Relaxed structures: MgAg4Al2

Films of MgAg4Al2 with (0001) faces were cut to different thicknesses. Each has the bulk's composition, and bare surfaces. Indices refer to the conventional cell of the ordered crystal (R-3m). The in-plane lattice was held at the bulk's, and all atoms relaxed.

The (0001) surface of MgAg4Al2 (R-3m), 6.9 Å film, relaxed in r2SCAN:
7
Lattice="4.5168 0 0 -2.2584 3.9117 0 0 0 18.4776" pbc="T T F"
Ag 2.258 1.304 6.656
Al 0 0 7.523
Ag 0 2.608 7.883
Mg 2.258 1.304 9.239
Ag 0 0 10.595
Al 0 2.608 10.954
Ag 2.258 1.304 11.822

The (0001) surface of MgAg4Al2 (R-3m), 6.9 Å film, relaxed in PBEsol:
7
Lattice="4.4862 0 0 -2.2431 3.8852 0 0 0 18.4776" pbc="T T F"
Ag 2.243 1.295 6.667
Al 0 0 7.486
Ag 0 2.59 7.871
Mg 2.243 1.295 9.239
Ag 0 0 10.607
Al 0 2.59 10.991
Ag 2.243 1.295 11.811

The (0001) surface of MgAg4Al2 (R-3m), 13.9 Å film, relaxed in r2SCAN:
14
Lattice="4.5168 0 0 -2.2584 3.9117 0 0 0 25.4188" pbc="T T F"
Ag 2.258 1.304 6.617
Al 0 0 7.399
Ag 0 2.608 7.837
Mg 2.258 1.304 9.241
Ag 0 0 10.476
Al 0 2.608 10.786
Ag 2.258 1.304 11.986
Ag 0 2.608 13.433
Al 2.258 1.304 14.633
Ag 0 0 14.943
Mg 0 2.608 16.178
Ag 2.258 1.304 17.581
Al 0 0 18.02
Ag 0 2.608 18.802

The (0001) surface of MgAg4Al2 (R-3m), 13.9 Å film, relaxed in PBEsol:
14
Lattice="4.4862 0 0 -2.2431 3.8852 0 0 0 25.4188" pbc="T T F"
Ag 2.243 1.295 6.644
Al 0 0 7.384
Ag 0 2.59 7.854
Mg 2.243 1.295 9.258
Ag 0 0 10.527
Al 0 2.59 10.811
Ag 2.243 1.295 11.986
Ag 0 2.59 13.433
Al 2.243 1.295 14.608
Ag 0 0 14.891
Mg 0 2.59 16.161
Ag 2.243 1.295 17.564
Al 0 0 18.035
Ag 0 2.59 18.775

The (0001) surface of MgAg4Al2 (R-3m), 20.8 Å film, relaxed in r2SCAN:
21
Lattice="4.5168 0 0 -2.2584 3.9117 0 0 0 32.36" pbc="T T F"
Ag 2.258 1.304 6.576
Al 0 0 7.344
Ag 0 2.608 7.776
Mg 2.258 1.304 9.2
Ag 0 0 10.46
Al 0 2.608 10.756
Ag 2.258 1.304 11.942
Ag 0 2.608 13.412
Al 2.258 1.304 14.576
Ag 0 0 14.885
Mg 0 2.608 16.18
Ag 2.258 1.304 17.475
Al 0 0 17.784
Ag 0 2.608 18.948
Ag 0 0 20.418
Al 0 2.608 21.604
Ag 2.258 1.304 21.9
Mg 0 0 23.16
Ag 0 2.608 24.584
Al 2.258 1.304 25.016
Ag 0 0 25.784

The (0001) surface of MgAg4Al2 (R-3m), 20.8 Å film, relaxed in PBEsol:
21
Lattice="4.4862 0 0 -2.2431 3.8852 0 0 0 32.36" pbc="T T F"
Ag 2.243 1.295 6.639
Al 0 0 7.379
Ag 0 2.59 7.832
Mg 2.243 1.295 9.249
Ag 0 0 10.531
Al 0 2.59 10.805
Ag 2.243 1.295 11.972
Ag 0 2.59 13.435
Al 2.243 1.295 14.58
Ag 0 0 14.871
Mg 0 2.59 16.18
Ag 2.243 1.295 17.489
Al 0 0 17.78
Ag 0 2.59 18.925
Ag 0 0 20.388
Al 0 2.59 21.555
Ag 2.243 1.295 21.829
Mg 0 0 23.111
Ag 0 2.59 24.528
Al 2.243 1.295 24.981
Ag 0 0 25.721
